Relaxed structures: BaY2Ag3

In BaY2Ag3, every Y atom was replaced by Sc, La or Lu. Each began in the structure of BaY2Ag3, and the atoms and the lattice relaxed within its symmetry.

BaY2Ag3 (P4/mmm), relaxed in mBEEF (VASP):
{"group": "P4/mmm", "cell": {"a": 3.771, "c": 11.386}, "sites": [["Ag", "1d", 0.5, 0.5, 0.5], ["Ag", "2h", 0.5, 0.5, 0.2122], ["Ba", "1a", 0, 0, 0], ["Y", "2g", 0, 0, 0.3452]]}

BaY2Ag3 (P4/mmm), relaxed in r2SCAN+SOC (our DFT code):
{"group": "P4/mmm", "cell": {"a": 3.756, "c": 11.318}, "sites": [["Ag", "1d", 0.5, 0.5, 0.5], ["Ag", "2h", 0.5, 0.5, 0.2124], ["Ba", "1a", 0, 0, 0], ["Y", "2g", 0, 0, 0.3451]]}

BaY2Ag3 (P4/mmm), relaxed in HSE06 (our DFT code):
{"group": "P4/mmm", "cell": {"a": 3.755, "c": 11.515}, "sites": [["Ag", "1d", 0.5, 0.5, 0.5], ["Ag", "2h", 0.5, 0.5, 0.209], ["Ba", "1a", 0, 0, 0], ["Y", "2g", 0, 0, 0.3425]]}

BaY2Ag3 (P4/mmm), relaxed in vdW-DF2 (SIESTA):
{"group": "P4/mmm", "cell": {"a": 3.838, "c": 11.581}, "sites": [["Ag", "1d", 0.5, 0.5, 0.5], ["Ag", "2h", 0.5, 0.5, 0.2072], ["Ba", "1a", 0, 0, 0], ["Y", "2g", 0, 0, 0.345]]}

BaSc2Ag3 (P4/mmm), relaxed in PBEsol (our DFT code):
{"group": "P4/mmm", "cell": {"a": 3.532, "c": 10.893}, "sites": [["Ag", "1d", 0.5, 0.5, 0.5], ["Ag", "2h", 0.5, 0.5, 0.2226], ["Ba", "1a", 0, 0, 0], ["Sc", "2g", 0, 0, 0.3511]]}

BaSc2Ag3 (P4/mmm), relaxed in mBEEF (VASP):
{"group": "P4/mmm", "cell": {"a": 3.595, "c": 11.039}, "sites": [["Ag", "1d", 0.5, 0.5, 0.5], ["Ag", "2h", 0.5, 0.5, 0.2239], ["Ba", "1a", 0, 0, 0], ["Sc", "2g", 0, 0, 0.3504]]}

BaSc2Ag3 (P4/mmm), relaxed in r2SCAN+SOC (our DFT code):
{"group": "P4/mmm", "cell": {"a": 3.576, "c": 11.037}, "sites": [["Ag", "1d", 0.5, 0.5, 0.5], ["Ag", "2h", 0.5, 0.5, 0.2245], ["Ba", "1a", 0, 0, 0], ["Sc", "2g", 0, 0, 0.3516]]}

BaSc2Ag3 (P4/mmm), relaxed in HSE06 (our DFT code):
{"group": "P4/mmm", "cell": {"a": 3.568, "c": 11.228}, "sites": [["Ag", "1d", 0.5, 0.5, 0.5], ["Ag", "2h", 0.5, 0.5, 0.2213], ["Ba", "1a", 0, 0, 0], ["Sc", "2g", 0, 0, 0.3487]]}

BaSc2Ag3 (P4/mmm), relaxed in vdW-DF2 (SIESTA):
{"group": "P4/mmm", "cell": {"a": 3.683, "c": 11.274}, "sites": [["Ag", "1d", 0.5, 0.5, 0.5], ["Ag", "2h", 0.5, 0.5, 0.2197], ["Ba", "1a", 0, 0, 0], ["Sc", "2g", 0, 0, 0.3516]]}

BaLa2Ag3 (P4/mmm), relaxed in PBEsol (our DFT code):
{"group": "P4/mmm", "cell": {"a": 3.829, "c": 11.533}, "sites": [["Ag", "1d", 0.5, 0.5, 0.5], ["Ag", "2h", 0.5, 0.5, 0.1963], ["Ba", "1a", 0, 0, 0], ["La", "2g", 0, 0, 0.339]]}

BaLa2Ag3 (P4/mmm), relaxed in mBEEF (VASP):
{"group": "P4/mmm", "cell": {"a": 3.904, "c": 11.732}, "sites": [["Ag", "1d", 0.5, 0.5, 0.5], ["Ag", "2h", 0.5, 0.5, 0.2], ["Ba", "1a", 0, 0, 0], ["La", "2g", 0, 0, 0.3396]]}

BaLa2Ag3 (P4/mmm), relaxed in r2SCAN+SOC (our DFT code):
{"group": "P4/mmm", "cell": {"a": 3.895, "c": 11.726}, "sites": [["Ag", "1d", 0.5, 0.5, 0.5], ["Ag", "2h", 0.5, 0.5, 0.1978], ["Ba", "1a", 0, 0, 0], ["La", "2g", 0, 0, 0.3388]]}

BaLa2Ag3 (P4/mmm), relaxed in HSE06 (our DFT code):
{"group": "P4/mmm", "cell": {"a": 3.915, "c": 11.869}, "sites": [["Ag", "1d", 0.5, 0.5, 0.5], ["Ag", "2h", 0.5, 0.5, 0.1964], ["Ba", "1a", 0, 0, 0], ["La", "2g", 0, 0, 0.3388]]}

BaLa2Ag3 (P4/mmm), relaxed in vdW-DF2 (SIESTA):
{"group": "P4/mmm", "cell": {"a": 4.004, "c": 12.004}, "sites": [["Ag", "1d", 0.5, 0.5, 0.5], ["Ag", "2h", 0.5, 0.5, 0.1919], ["Ba", "1a", 0, 0, 0], ["La", "2g", 0, 0, 0.3395]]}

BaLu2Ag3 (P4/mmm), relaxed in PBEsol (our DFT code):
{"group": "P4/mmm", "cell": {"a": 3.634, "c": 11.06}, "sites": [["Ag", "1d", 0.5, 0.5, 0.5], ["Ag", "2h", 0.5, 0.5, 0.2151], ["Ba", "1a", 0, 0, 0], ["Lu", "2g", 0, 0, 0.3474]]}

BaLu2Ag3 (P4/mmm), relaxed in mBEEF (VASP):
{"group": "P4/mmm", "cell": {"a": 3.669, "c": 11.223}, "sites": [["Ag", "1d", 0.5, 0.5, 0.5], ["Ag", "2h", 0.5, 0.5, 0.2185], ["Ba", "1a", 0, 0, 0], ["Lu", "2g", 0, 0, 0.348]]}

BaLu2Ag3 (P4/mmm), relaxed in r2SCAN+SOC (our DFT code):
{"group": "P4/mmm", "cell": {"a": 3.672, "c": 11.213}, "sites": [["Ag", "1d", 0.5, 0.5, 0.5], ["Ag", "2h", 0.5, 0.5, 0.2177], ["Ba", "1a", 0, 0, 0], ["Lu", "2g", 0, 0, 0.3482]]}

BaLu2Ag3 (P4/mmm), relaxed in HSE06 (our DFT code):
{"group": "P4/mmm", "cell": {"a": 3.686, "c": 11.47}, "sites": [["Ag", "1d", 0.5, 0.5, 0.5], ["Ag", "2h", 0.5, 0.5, 0.2119], ["Ba", "1a", 0, 0, 0], ["Lu", "2g", 0, 0, 0.344]]}

BaLu2Ag3 (P4/mmm), relaxed in vdW-DF2 (SIESTA):
{"group": "P4/mmm", "cell": {"a": 3.781, "c": 11.457}, "sites": [["Ag", "1d", 0.5, 0.5, 0.5], ["Ag", "2h", 0.5, 0.5, 0.2114], ["Ba", "1a", 0, 0, 0], ["Lu", "2g", 0, 0, 0.3473]]}

BaSc2Ag3 (P4/mmm), held on the lattice of BaY2Ag3, relaxed in r2SCAN (our DFT code):
{"group": "P4/mmm", "cell": {"a": 3.757, "c": 11.323}, "sites": [["Ag", "1d", 0.5, 0.5, 0.5], ["Ag", "2h", 0.5, 0.5, 0.2328], ["Ba", "1a", 0, 0, 0], ["Sc", "2g", 0, 0, 0.3531]]}

BaSc2Ag3 (P4/mmm), held on the lattice of BaY2Ag3, relaxed in PBEsol (our DFT code):
{"group": "P4/mmm", "cell": {"a": 3.704, "c": 11.164}, "sites": [["Ag", "1d", 0.5, 0.5, 0.5], ["Ag", "2h", 0.5, 0.5, 0.2311], ["Ba", "1a", 0, 0, 0], ["Sc", "2g", 0, 0, 0.3526]]}

BaSc2Ag3 (P4/mmm), held on the lattice of BaY2Ag3, relaxed in mBEEF (VASP):
{"group": "P4/mmm", "cell": {"a": 3.771, "c": 11.386}, "sites": [["Ag", "1d", 0.5, 0.5, 0.5], ["Ag", "2h", 0.5, 0.5, 0.2327], ["Ba", "1a", 0, 0, 0], ["Sc", "2g", 0, 0, 0.3527]]}

BaSc2Ag3 (P4/mmm), held on the lattice of BaY2Ag3, relaxed in r2SCAN+SOC (our DFT code):
{"group": "P4/mmm", "cell": {"a": 3.756, "c": 11.318}, "sites": [["Ag", "1d", 0.5, 0.5, 0.5], ["Ag", "2h", 0.5, 0.5, 0.233], ["Ba", "1a", 0, 0, 0], ["Sc", "2g", 0, 0, 0.353]]}

BaSc2Ag3 (P4/mmm), held on the lattice of BaY2Ag3, relaxed in HSE06 (our DFT code):
{"group": "P4/mmm", "cell": {"a": 3.755, "c": 11.519}, "sites": [["Ag", "1d", 0.5, 0.5, 0.5], ["Ag", "2h", 0.5, 0.5, 0.2293], ["Ba", "1a", 0, 0, 0], ["Sc", "2g", 0, 0, 0.3494]]}

BaSc2Ag3 (P4/mmm), held on the lattice of BaY2Ag3, relaxed in vdW-DF2 (SIESTA):
{"group": "P4/mmm", "cell": {"a": 3.838, "c": 11.582}, "sites": [["Ag", "1d", 0.5, 0.5, 0.5], ["Ag", "2h", 0.5, 0.5, 0.2236], ["Ba", "1a", 0, 0, 0], ["Sc", "2g", 0, 0, 0.3528]]}
